Orthorhombic SrCaMgAsP from first principles

SrCaMgAsP was modelled from SrCaMgP2 (Cmc21) by replacing 50% of the P by As in an ordered pattern.

The geometry is from r2SCAN (our DFT code, 500 eV cutoff) under symmetry constraints. Values from the hybrid HSE06 (our DFT code), PBEsol (our DFT code) and the machine-learned potential PET-OMat-S+D3(BJ) follow a separate relaxation.

Computing times, on virtual CPUs of a shared Intel Xeon server
Method | k-points | One run
r2SCAN (our DFT code) | 6×4×6 | 2.2 min on 1 CPU
PBEsol (our DFT code) | 6×4×6 | 78 s on 1 CPU
r2SCAN+D3(BJ)-ATM (our DFT code) | 6×4×6 | 84 s on 1 CPU
mBEEF (VASP) | 6×4×6 | not given
HISS (our DFT code) | 4×3×4 | 1.9 min on 2 CPUs
HSE06 (our DFT code) | 4×3×4 | 1.9 min on 2 CPUs
PET-OMat-S+D3(BJ) | n/a | under 1 s on 1 CPU
One run is the wall time to compute the 10-atom cell from scratch, at fixed geometry with those k-points, plus any analysis of its bands, orbitals and charges, which differs between methods. Semilocal runs correct the energies, forces and stresses of HISS (our DFT code) and HSE06 (our DFT code) for a coarse k-mesh, and a single run's time leaves them out.

The formation energy's elemental references include orthorhombic P. The HSE06 k-mesh is coarse, which can put its gap about 0.05 eV off.

Orthorhombic, Cmc21 (No. 36), with a = 4.337 Å, b = 16.952 Å, c = 6.965 Å
Mg 4a (0, 0.5943, 0.342)
As 4a (0, 0.1693, 0.443)
P 4a (0, 0.4445, 0.474)
Ca 4a (0, 0.0270, 0.683)
Sr 4a (0, 0.1969, 0.982)

Sr has 3 As at 3.15 to 3.25 and 2 P at 3.23 Å.

Property | r2SCAN | HSE06 | PBEsol | PET-OMat-S+D3(BJ)
Band gap (eV) | 1.35 | 1.65 | 0.83 | n/a
Formation energy (eV/atom) | −1.286 | −1.205 | −1.098 | −1.113
Volume per atom (Å³) | 25.60 | 25.62 | 24.85 | 24.63
Mean static permittivity | 15.6 | n/a | n/a | n/a
Bulk modulus (GPa) | n/a | n/a | 47 | 47
Harmonic-mean electron mass (m_e) | 0.358 | 0.337 | 0.324 | n/a
Harmonic-mean hole mass (m_e) | 0.40 | 0.36 | 0.33 | n/a
Long-wavelength refractive index | 2.72 | n/a | n/a | n/a
Shear modulus (GPa) | n/a | n/a | 33 | 34
Debye temperature from elasticity (K) | n/a | n/a | 347 | 354

In r2SCAN the gap is indirect; the valence edge is mainly P p and As p; the conduction edge is mainly Ca d and Sr d.

At 0 K, r2SCAN finds no imaginary vibration at the zone centre.